Crystal record: Ca4HfPtO8 (P2/m)

Ca4HfPtO8 was modelled from Ca2PtO4 (Pbam) by replacing 50% of the Pt by Hf in an ordered pattern.

Method
The geometry is from r2SCAN (VASP, 520 eV cutoff) under symmetry constraints. Single-point runs followed with G0W0@r2SCAN (VASP). Values from PBEsol (GPAW) follow a separate relaxation.

Computing times, on virtual CPUs of a shared Intel Xeon server
Method | k-points | One run
r2SCAN (VASP) | 5×3×8 | not given
PBEsol (GPAW) | 5×3×8 | 3.5 min on 6 CPUs
r2SCAN+rVV10 (VASP) | 5×3×8 | not given
HSE06 (VASP) | 3×2×5 | not given
DSH (VASP) | 3×2×5 | not given
G0W0@r2SCAN (VASP) | 3×2×4 | not given
evGW0@r2SCAN (VASP) | 2×1×4 | not given
One run is the wall time to compute the 14-atom cell from scratch, at fixed geometry with those k-points, plus any analysis of its bands, orbitals and charges, which differs between methods. One run of DSH (VASP) leaves out the run for its permittivity.

The G0W0@r2SCAN k-mesh misses a band edge, which was reached by a step of 0.24 eV along the r2SCAN bands. Spin-orbit coupling is left out of the properties listed below, though the crystal holds Pt.

Structure
The crystal is monoclinic (P2/m). Its primitive cell in POSCAR format:
Ca4HfPtO8
1.0
5.7283 -0.0328 0
-0.0541 9.6923 0
0 0 3.2469
O Ca Hf Pt
8 4 1 1
Direct
0.226 0.0467 0
0.774 0.9533 0
0.7122 0.453 0
0.2878 0.547 0
0.1336 0.8044 0.5
0.8664 0.1956 0.5
0.6406 0.6942 0.5
0.3594 0.3058 0.5
0.0736 0.3208 0
0.9264 0.6792 0
0.5711 0.1857 0
0.4289 0.8143 0
0 0 0.5
0.5 0.5 0.5

Properties
Method | Band gap (eV) | Formation energy (eV/atom) | Volume per atom (Å³) | Bulk modulus (GPa)
r2SCAN | 1.61 | −2.915 | 12.88 | 136
G0W0@r2SCAN | 3.24 | n/a | n/a | n/a
PBEsol | 1.26 | −2.687 | 12.69 | 132

In r2SCAN the gap is indirect; the valence edge is mainly Pt d and O p; the conduction edge is mainly Pt d and O p. The self-consistent evGW0@r2SCAN in the program VASP gives a band gap of 3.60 eV. The hybrid DSH in the program VASP disagrees on the band gap, giving 4.38 eV. SOGGA11 in the program VASP has no result, as its relaxation didn't settle in 14 steps.

Stability
At 0 K, PBEsol finds no imaginary vibration at the zone centre.